Crystal record: CsGeO (I4/mmm)

CsGeO was modelled from RbCO (I4/mmm) by replacing C by Ge, then replacing Rb by Cs.

The geometry is from r2SCAN (VASP, 520 eV cutoff) under symmetry constraints. Values from PBEsol (VASP) and the machine-learned potential MACE-MPA-0 follow a separate relaxation.

Computing times, on virtual CPUs of a shared Intel Xeon server
Method | k-points | One run
r2SCAN (VASP) | 10×10×10 | 5.5 min on 2 CPUs
PBEsol (VASP) | 10×10×10 | 4.5 min on 1 CPU
MVS (VASP) | 10×10×10 | 2.4 min on 4 CPUs
HSE06 (VASP) | 8×8×8 | 26 min on 16 CPUs
MACE-MPA-0 | n/a | under 1 s on 1 CPU
One run is the wall time to compute the 6-atom cell from scratch, at fixed geometry with those k-points, plus any analysis of its bands, orbitals and charges, which differs between methods. HSE06 (VASP) takes its exact exchange from every second k-point along each axis.

A machine-learned potential finds that this structure, once disturbed, distorts and gains at least 206 meV per atom. The density of states is a broadened average over interpolated bands, and can be 20% or more from the value at the Fermi level itself.

Formation energy (eV/atom): r2SCAN gives −0.896, PBEsol gives −0.866, MACE-MPA-0 gives −0.953
Volume per atom (Å³): r2SCAN gives 31.47, PBEsol gives 30.03, MACE-MPA-0 gives 34.81
Density of states at E_F (states/eV per atom): r2SCAN gives 0.23, PBEsol gives 0.23

It has no band gap in r2SCAN, and the states at the Fermi level are mainly Ge p. It has none in HSE06 either. MN12-L in the program VASP has no result, as it failed a test of convergence.

At 0 K, MACE-MPA-0 finds it unstable, with imaginary vibration at the zone centre (down to 67i cm⁻¹).

The crystal is tetragonal, I4/mmm (No. 139), with a = 4.382 Å, c = 19.664 Å. Its sites are Ge 4e (0, 0, 0.4269); O 4e (0, 0, 0.3378); Cs 4e (0, 0, 0.1807).